Monoclinic B3N2P from first principles

The starting structure is that of BN (P6_3/mmc), with 1/3 of the N replaced by P in one ordered arrangement.

VASP relaxed the cell in rev-vdW-DF2, with PBE PAW potentials (B, N, P), a 520 eV cutoff, Gaussian smearing of 0.1 eV. That geometry also served for r2SCAN+rVV10 (VASP).

Computing times, on virtual CPUs of a shared server
Method | k-points | One run
rev-vdW-DF2 (VASP) | 12×12×12 | 3.3 min on 8 CPUs
r2SCAN+rVV10 (VASP) | 12×12×12 | 5.9 min on 16 CPUs
One run is the wall time to compute the 12-atom cell from scratch, at fixed geometry with those k-points, plus any analysis of its bands, orbitals and charges, which differs between methods.

A machine-learned potential finds that this structure, once disturbed, distorts and gains at least 165 meV per atom. The formation energy's elemental references include orthorhombic P.

The crystal is monoclinic (C2/m). Its primitive cell in extended XYZ format, in Å:
12
Lattice="0 -2.713 0 -7.2345 1.3565 -0.1703 -2.6089 1.3565 -6.8081" pbc="T T T"
B -2.581 0 -5.148
B -2.151 0 -1.732
B -7.692 0 -5.247
B -7.262 0 -1.831
B -4.707 1.356 -5.187
B -5.136 -1.356 -1.791
N -1.488 -1.356 -1.712
N -8.356 1.356 -5.266
N -6.585 1.356 -1.798
N -3.258 -1.356 -5.18
P -5.825 0 -5.147
P -4.018 0 -1.832

Property | rev-vdW-DF2 | r2SCAN+rVV10
Band gap (eV) | 0.19 | 0.40
Formation energy (eV/atom) | −0.578 | n/a
Volume per atom (Å³) | 11.03 | n/a

Local-orbital LDA in the program SIESTA disagrees on the formation energy, giving −0.819 eV/atom. The tight-binding model GFN1-xTB has no result, as it relaxes the crystal to another structure.